Relaxed structures: AgSb2Te4

In AgSb2Te4, every Te atom was replaced by S or Se. Each began in the structure of AgSb2Te4, and the atoms and the lattice relaxed within its symmetry.

AgSb2Te4 (R-3m), relaxed in r2SCAN+D3(BJ) (VASP):
{"group": "R-3m", "cell": {"a": 4.222, "c": 40.446}, "sites": [["Ag", "3a", 0, 0, 0], ["Sb", "6c", 0, 0, 0.4211], ["Te", "6c", 0, 0, 0.1307], ["Te", "6c", 0, 0, 0.293]]}

AgSb2Te4 (R-3m), relaxed in rev-vdW-DF2 (VASP):
{"group": "R-3m", "cell": {"a": 4.273, "c": 39.585}, "sites": [["Ag", "3a", 0, 0, 0], ["Sb", "6c", 0, 0, 0.4226], ["Te", "6c", 0, 0, 0.1338], ["Te", "6c", 0, 0, 0.2931]]}

AgSb2Te4 (R-3m), relaxed in SCAN+rVV10 (VASP):
{"group": "R-3m", "cell": {"a": 4.249, "c": 39.058}, "sites": [["Ag", "3a", 0, 0, 0], ["Sb", "6c", 0, 0, 0.4226], ["Te", "6c", 0, 0, 0.1342], ["Te", "6c", 0, 0, 0.2934]]}

AgSb2S4 (R-3m), relaxed in rev-vdW-DF2 (VASP):
{"group": "R-3m", "cell": {"a": 3.862, "c": 35.959}, "sites": [["Ag", "3a", 0, 0, 0], ["S", "6c", 0, 0, 0.1294], ["S", "6c", 0, 0, 0.2921], ["Sb", "6c", 0, 0, 0.4217]]}

AgSb2S4 (R-3m), relaxed in SCAN+rVV10 (VASP):
{"group": "R-3m", "cell": {"a": 3.85, "c": 36.155}, "sites": [["Ag", "3a", 0, 0, 0], ["S", "6c", 0, 0, 0.1281], ["S", "6c", 0, 0, 0.2924], ["Sb", "6c", 0, 0, 0.4211]]}

AgSb2Se4 (R-3m), relaxed in rev-vdW-DF2 (VASP):
{"group": "R-3m", "cell": {"a": 4.015, "c": 37.314}, "sites": [["Ag", "3a", 0, 0, 0], ["Sb", "6c", 0, 0, 0.4226], ["Se", "6c", 0, 0, 0.1321], ["Se", "6c", 0, 0, 0.2923]]}

AgSb2Se4 (R-3m), relaxed in SCAN+rVV10 (VASP):
{"group": "R-3m", "cell": {"a": 3.988, "c": 37.931}, "sites": [["Ag", "3a", 0, 0, 0], ["Sb", "6c", 0, 0, 0.4212], ["Se", "6c", 0, 0, 0.1296], ["Se", "6c", 0, 0, 0.2928]]}

AgSb2Se4 (R-3m), held on the lattice of AgSb2Te4, relaxed in r2SCAN+D3(BJ) (VASP):
{"group": "R-3m", "cell": {"a": 4.222, "c": 40.454}, "sites": [["Ag", "3a", 0, 0, 0], ["Sb", "6c", 0, 0, 0.4108], ["Se", "6c", 0, 0, 0.1131], ["Se", "6c", 0, 0, 0.2981]]}

AgSb2Se4 (R-3m), held on the lattice of AgSb2Te4, relaxed in rev-vdW-DF2 (VASP):
{"group": "R-3m", "cell": {"a": 4.272, "c": 39.585}, "sites": [["Ag", "3a", 0, 0, 0], ["Sb", "6c", 0, 0, 0.4124], ["Se", "6c", 0, 0, 0.1159], ["Se", "6c", 0, 0, 0.2981]]}

AgSb2Se4 (R-3m), held on the lattice of AgSb2Te4, relaxed in SCAN+rVV10 (VASP):
{"group": "R-3m", "cell": {"a": 4.249, "c": 39.067}, "sites": [["Ag", "3a", 0, 0, 0], ["Sb", "6c", 0, 0, 0.4133], ["Se", "6c", 0, 0, 0.1169], ["Se", "6c", 0, 0, 0.2976]]}
